Crystal record: MgCaTe2 (P4/mmm)

MgCaTe2 was modelled from SrCaTe2 (P4/mmm) by replacing Sr by Mg.

The geometry is from r2SCAN (VASP, 520 eV cutoff) under symmetry constraints. Single-point runs followed with the hybrid HSE06 (VASP). Values from PBEsol (Quantum ESPRESSO) follow a separate relaxation.

Computing times, on virtual CPUs of a shared Intel Xeon server
Method | k-points | One run
r2SCAN (VASP) | 7×7×5 | not given
PBEsol (Quantum ESPRESSO) | 7×7×5 | 2.9 min on 1 CPU
GLLB-SC (GPAW) | 7×7×5 | not given
mTASK (VASP) | 7×7×5 | not given
HSE06 (VASP) | 4×4×3 | not given
M11 (VASP) | 4×4×3 | not given
One run is the wall time to compute the 4-atom cell from scratch, at fixed geometry with those k-points, plus any analysis of its bands, orbitals and charges, which differs between methods.

Spin-orbit coupling is left out of the properties listed below, though the crystal holds Te.

Property | Method and value
Band gap (eV) | r2SCAN gives 0.65, HSE06 gives 0.74, PBEsol gives 0.16
Formation energy (eV/atom) | r2SCAN gives −1.397, PBEsol gives −1.205
Volume per atom (Å³) | r2SCAN gives 29.70, PBEsol gives 28.67
Bulk modulus (GPa) | PBEsol gives 44
Harmonic-mean electron mass (m_e) | r2SCAN gives 0.225
Harmonic-mean hole mass (m_e) | r2SCAN gives 0.30

In r2SCAN the gap is indirect; the valence edge is mainly Te p; the conduction edge is mainly Mg s. M11 typically makes a semiconductor's gap 4.2 eV too wide. The hybrid M11 in the program VASP disagrees on the band gap, giving 5.46 eV. mTASK in the program VASP disagrees on the band gap, giving 2.25 eV.

At 0 K, r2SCAN finds no imaginary vibration at the zone centre.

{"space_group": "P4/mmm (No. 123)", "abc_angstrom": [4.377, 4.377, 6.2], "angles": [90, 90, 90], "sites": [["Ca", "1d", 0.5, 0.5, 0.5], ["Mg", "1a", 0, 0, 0], ["Te", "1b", 0, 0, 0.5], ["Te", "1c", 0.5, 0.5, 0]]}

Ca has 6 Te at 3.10 Å; Mg has 6 Te at 3.10 Å.